Relaxed structures: HfOTe

Films of HfOTe with (11-20) faces were cut to different thicknesses. Each has the bulk's composition, and bare surfaces. Indices refer to the conventional cell of the ordered crystal (P3m1). The in-plane lattice was held at the bulk's, and all atoms relaxed.

HfOTe (P3m1), relaxed in PBEsol (VASP):
{"group": "P3m1", "cell": {"a": 3.539, "c": 5.369}, "sites": [["Hf", "1b", "1/3", "2/3", 0.9089], ["O", "1a", 0, 0, 0.8064], ["Te", "1c", "2/3", "1/3", 0.2847]]}

The (11-20) surface of HfOTe (P3m1), 3.5 Å film, relaxed in PBEsol (VASP):
6
Lattice="5.3686 0 0 0 6.1288 0 0 0 14.7692" pbc="T T F"
Te 4.038 5.618 5.707
O 1.104 2.554 6.622
Hf 0.227 1.021 7.385
Hf 0.227 4.086 7.385
O 1.104 5.618 8.147
Te 4.038 2.554 9.063

The (11-20) surface of HfOTe (P3m1), 5.3 Å film, relaxed in PBEsol (VASP):
9
Lattice="5.3686 0 0 0 6.1288 0 0 0 16.5383" pbc="T T F"
Te 4.046 5.423 5.745
Hf 0.514 1.023 6.724
O 1.017 2.915 6.812
Te 3.676 1.97 8.269
Hf 0.248 3.984 8.269
O 1.028 5.97 8.269
O 1.017 2.915 9.726
Hf 0.514 1.023 9.815
Te 4.046 5.423 10.793

The (11-20) surface of HfOTe (P3m1), 7.1 Å film, relaxed in PBEsol (VASP):
12
Lattice="5.3686 0 0 0 6.1288 0 0 0 18.3075" pbc="T T F"
Te 4.87 5.459 5.424
O 0.989 2.978 6.848
Hf 0.682 1.061 7.072
Te 3.507 1.892 8.038
Hf 5.319 4.11 7.976
O 0.739 5.951 8.633
O 0.739 2.886 9.675
Hf 5.319 1.046 10.331
Te 3.507 4.956 10.27
Hf 0.682 4.126 11.236
O 0.989 6.043 11.46
Te 4.87 2.394 12.884

The (11-20) surface of HfOTe (P3m1), 8.8 Å film, relaxed in PBEsol (VASP):
15
Lattice="5.3686 0 0 0 6.1288 0 0 0 20.0767" pbc="T T F"
Te 4.995 5.321 5.497
Hf 0.855 1.045 6.974
O 1.143 2.99 7.083
Te 3.651 1.946 7.757
Hf 0.128 4.13 8.242
O 0.833 6.073 8.618
Hf 5.149 1.069 10.038
O 0.522 2.999 10.038
Te 3.333 5.019 10.038
O 0.833 6.073 11.459
Hf 0.128 4.13 11.834
Te 3.651 1.946 12.32
O 1.143 2.99 12.994
Hf 0.855 1.045 13.103
Te 4.995 5.321 14.579
